Computed properties of Hf2SiN4 (R3m)

Hf2SiN4 was built from Ge2SiN4 (R3m; itself made from Ge3N4 by substitution) by replacing Ge by Hf.

VASP relaxed the cell in PBEsol, with PBE PAW potentials (N, Si, Hf_pv), a 520 eV cutoff, Gaussian smearing of 0.02 eV. That geometry also served for the hybrid PBE0@PBE (GPAW) and GLLB-SC (GPAW). A copy was also relaxed with the machine-learned potential SevenNet-0.

Computing times, on virtual CPUs of a shared server
Method | k-points | One run
PBEsol (VASP) | 6×6×6 | not given
GLLB-SC (GPAW) | 6×6×6 | 2.7 min on 6 CPUs
PBE0@PBE (GPAW) | 3×3×3 | 3.8 min on 4 CPUs
SevenNet-0 | n/a | under 1 s on 1 CPU
One run is the wall time to compute the 14-atom cell from scratch, at fixed geometry with those k-points, plus any analysis of its bands, orbitals and charges, which differs between methods.

Band gap (eV): PBEsol gives 0.06, PBE0@PBE gives 1.65, GLLB-SC gives 1.17
Formation energy (eV/atom): PBEsol gives −1.443, SevenNet-0 gives −1.324
Volume per atom (Å³): PBEsol gives 11.38, SevenNet-0 gives 11.81
Harmonic-mean electron mass (m_e): GLLB-SC gives 0.278

At 0 K, SevenNet-0 finds it unstable, with imaginary vibration at the zone centre (down to 131i cm⁻¹).

{"space_group": "R3m (No. 160, hexagonal axes)", "abc_angstrom": [6.432, 6.432, 13.339], "angles": [90, 90, 120], "sites": [["N", "9b", 0.2812, 0.1406, 0.313], ["N", "3a", 0, 0, 0.6194], ["N", "9b", 0.525, 0.05, 0.1384], ["N", "3a", 0, 0, 0.1216], ["Si", "3a", 0, 0, 0.8534], ["Si", "3a", 0, 0, 0.2505], ["Hf", "9b", 0.333, 0.1665, 0.0296], ["Hf", "3a", 0, 0, 0.4623]]}